Relaxed structures: ScZrSnC

One point defect at a time was put into ScZrSnC: C vacancy (next to 6 Zr); Sn vacancy. The perfect cell has 32 atoms. Its lattice was held, and the atoms relaxed.

A neutral C vacancy (next to 6 Zr) in ScZrSnC (P-3m1), 32-atom cell, relaxed in r2SCAN:
{"group": "P-3m1", "cell": {"a": 6.763, "c": 14.675}, "sites": [["C", "1a", 0, 0, 0], ["C", "3e", 0, 0.5, 0], ["C", "3f", 0, 0.5, 0.5], ["Sc", "2d", "1/3", "2/3", 0.0816], ["Sc", "6i", 0.1665, 0.333, 0.9181], ["Sn", "2d", "1/3", "2/3", 0.7515], ["Sn", "6i", 0.1665, 0.3331, 0.2502], ["Zr", "2d", "1/3", "2/3", 0.4153], ["Zr", "6i", 0.1729, 0.3457, 0.5865]]}

A neutral C vacancy (next to 6 Zr) in ScZrSnC (P-3m1), 32-atom cell, relaxed in PBEsol:
{"group": "P-3m1", "cell": {"a": 6.688, "c": 14.615}, "sites": [["C", "1a", 0, 0, 0], ["C", "3e", 0, 0.5, 0], ["C", "3f", 0, 0.5, 0.5], ["Sc", "2d", "1/3", "2/3", 0.0815], ["Sc", "6i", 0.1665, 0.3331, 0.9182], ["Sn", "2d", "1/3", "2/3", 0.7516], ["Sn", "6i", 0.1666, 0.3332, 0.25], ["Zr", "2d", "1/3", "2/3", 0.4152], ["Zr", "6i", 0.1726, 0.3452, 0.5862]]}

A neutral Sn vacancy in ScZrSnC (P-3m1), 32-atom cell, relaxed in r2SCAN:
{"group": "P3m1", "cell": {"a": 6.763, "c": 14.675}, "sites": [["C", "1c", "2/3", "1/3", 0.5028], ["C", "1c", "2/3", "1/3", 0.9998], ["C", "3d", 0.1662, 0.3325, 0.9973], ["C", "3d", 0.1676, 0.3353, 0.5009], ["Sc", "1a", 0, 0, 0.0802], ["Sc", "1b", "1/3", "2/3", 0.9157], ["Sc", "3d", 0.0019, 0.5009, 0.082], ["Sc", "3d", 0.3402, 0.1701, 0.9188], ["Sn", "1b", "1/3", "2/3", 0.2504], ["Sn", "3d", 0.3318, 0.1659, 0.25], ["Sn", "3d", 0.505, 0.0099, 0.7494], ["Zr", "1a", 0, 0, 0.4162], ["Zr", "1b", "1/3", "2/3", 0.5862], ["Zr", "3d", 0.0009, 0.5004, 0.4162], ["Zr", "3d", 0.3305, 0.1652, 0.5849]]}

A neutral Sn vacancy in ScZrSnC (P-3m1), 32-atom cell, relaxed in PBEsol:
{"group": "P3m1", "cell": {"a": 6.688, "c": 14.615}, "sites": [["C", "1c", "2/3", "1/3", 0.5028], ["C", "1c", "2/3", "1/3", 0.9993], ["C", "3d", 0.1662, 0.3324, 0.9974], ["C", "3d", 0.1673, 0.3346, 0.5012], ["Sc", "1a", 0, 0, 0.0802], ["Sc", "1b", "1/3", "2/3", 0.9161], ["Sc", "3d", 0.0015, 0.5008, 0.0815], ["Sc", "3d", 0.3392, 0.1696, 0.9185], ["Sn", "1b", "1/3", "2/3", 0.2502], ["Sn", "3d", 0.3321, 0.166, 0.2499], ["Sn", "3d", 0.5039, 0.0078, 0.7496], ["Zr", "1a", 0, 0, 0.4165], ["Zr", "1b", "1/3", "2/3", 0.586], ["Zr", "3d", 0.0006, 0.5003, 0.4166], ["Zr", "3d", 0.3314, 0.1657, 0.5851]]}
